Relaxed structures: AgGa2

One point defect at a time was put into AgGa2: Ag vacancy; Ga vacancy; H interstitial. The perfect cell has 24 atoms. Its lattice was held, and the atoms relaxed.

A neutral Ag vacancy in AgGa2 (P4/mmm), 24-atom cell, relaxed in PBE (GPAW):
{"group": "I4/mmm", "cell": {"a": 8.538, "c": 12.428}, "sites": [["Ag", "2b", 0, 0, 0.5], ["Ag", "4c", 0, 0.5, 0], ["Ag", "8h", 0.2485, 0.2485, 0], ["Ga", "16n", 0, 0.2332, 0.1429], ["Ga", "16n", 0, 0.2545, 0.3506]]}

A neutral Ga vacancy in AgGa2 (P4/mmm), 24-atom cell, relaxed in PBE (GPAW):
{"group": "I4mm", "cell": {"a": 8.538, "c": 12.428}, "sites": [["Ag", "8d", 0, 0.2456, 0.0029], ["Ag", "8d", 0, 0.247, 0.5019], ["Ga", "2a", 0, 0, 0.3054], ["Ga", "2a", 0, 0, 0.648], ["Ga", "2a", 0, 0, 0.8541], ["Ga", "4b", 0, 0.5, 0.1491], ["Ga", "4b", 0, 0.5, 0.3556], ["Ga", "8c", 0.2441, 0.2441, 0.1487], ["Ga", "8c", 0.247, 0.247, 0.3552]]}

A neutral H interstitial in AgGa2 (P4/mmm), 24-atom cell, relaxed in PBE (GPAW):
25
Lattice="0 0 -8.5378 -8.5378 0 0 4.2689 6.2141 4.2689" pbc="T T T"
Ag -2.161 0.061 -6.39
Ga -4.313 1.793 -6.417
Ga 0.029 1.792 -6.322
Ga 1.899 4.207 -4.453
Ag -0.052 6.145 -4.273
Ga -6.374 1.713 -4.194
Ga -2.134 1.793 -4.238
Ga -2.217 4.333 -4.207
H 3.162 4.861 -3.175
Ga -4.357 1.713 -2.176
Ga 0.009 4.332 -2.157
Ga -0.061 1.793 -2.13
Ag -2.149 6.147 -2.092
Ga -4.098 4.207 -1.912
Ag -0.039 0.065 0.026
Ga -6.421 1.793 0.048
Ga -2.228 1.792 -0.042
Ga 2.144 4.332 -0.021
Ag -4.278 6.145 0.039
Ag 0.023 6.133 -0.035
Ga -2.093 4.32 0.096
Ga -0.109 4.32 2.08
Ag 2.08 6.147 2.136
Ga -4.343 4.333 2.204
Ag -2.219 6.137 2.206
